Crystal record: Mn5Ge (P-3m1)

Mn5Ge was modelled from Fe5Ge (P-3m1) by replacing Fe by Mn.

r2SCAN: meta-GGA DFT (our DFT code), gave the structure
HSE06: hybrid DFT (our DFT code), relaxed for itself
PBEsol: plane-wave DFT (our DFT code), relaxed for itself

Computing times, on virtual CPUs of a shared AMD EPYC server
Method | k-points | One run
r2SCAN (our DFT code) | 10×10×7 | 1.7 min on 1 CPU
PBEsol (our DFT code) | 10×10×7 | 58 s on 1 CPU
r2SCAN+SOC (VASP) | 10×10×7 | not given
revTPSS (VASP) | 10×10×7 | not given
HSE06 (our DFT code) | 8×8×6 | 49 s on 8 CPUs
PBEsol+DMFT (w2dynamics) | 12×12×8 | not given
One run is the wall time to compute the 6-atom cell from scratch, at fixed geometry with those k-points, plus any analysis of its bands, orbitals and charges, which differs between methods. DMFT's k-points and times are for primitive cells, which can have fewer atoms, and one run covers its bands and all the iterations of its loop.

r2SCAN tends to overstate a metal's moments. The formation energy's elemental references include antiferromagnetic fcc Mn. HSE06 tends to make a metal's bands too wide and its moments too large, so a GGA is often nearer to measurement. The density of states is a broadened average over interpolated bands, and can be 20% or more from the value at the Fermi level itself. Bulk Mn5Ge was computed with parallel spins. At its relaxed geometry under PBEsol, one antiparallel start ends within 15 meV per magnetic atom, so the true order is left open. That test may not hold for r2SCAN, which finds much larger moments.

The crystal is trigonal (P-3m1). Its primitive cell in POSCAR format:
Mn5Ge
1.0
4.3441 0 0
-2.1721 3.7621 0
0 0 5.452
Mn Ge
5 1
Direct
0 0 0
0.3333 0.6667 0.1389
0.6667 0.3333 0.8611
0.3333 0.6667 0.6564
0.6667 0.3333 0.3436
0 0 0.5

At 0 K, r2SCAN finds no imaginary vibration at the zone centre. In r2SCAN it is unstable against its elements.

Property | Method and value
Formation energy (eV/atom) | r2SCAN gives 0.067, HSE06 gives 0.143, PBEsol gives −0.044
Spin moment per atom (μB) | r2SCAN gives 3.07, HSE06 gives 3.45, PBEsol gives 0.50
Volume per atom (Å³) | r2SCAN gives 14.85, HSE06 gives 16.72, PBEsol gives 11.15
Bulk modulus (GPa) | HSE06 gives 59, PBEsol gives 187
Density of states at E_F (states/eV per atom) | r2SCAN gives 0.65, HSE06 gives 0.47, PBEsol gives 1.29
Shear modulus (GPa) | HSE06 gives 30, PBEsol gives 54

It has no band gap in r2SCAN, and the states at the Fermi level are mainly Mn d. It has none in HSE06 either. Dynamical mean-field theory (PBEsol+DMFT in w2dynamics; U = 6 eV and J = 0.76 eV on Mn d) describes the paramagnet at 600 K. Such results depend on U and J. The paramagnet is a bad metal, in which d electrons of Mn scatter too strongly to form quasiparticles, so it has no mass enhancement. It has unscreened d moments of up to 3.6 μB.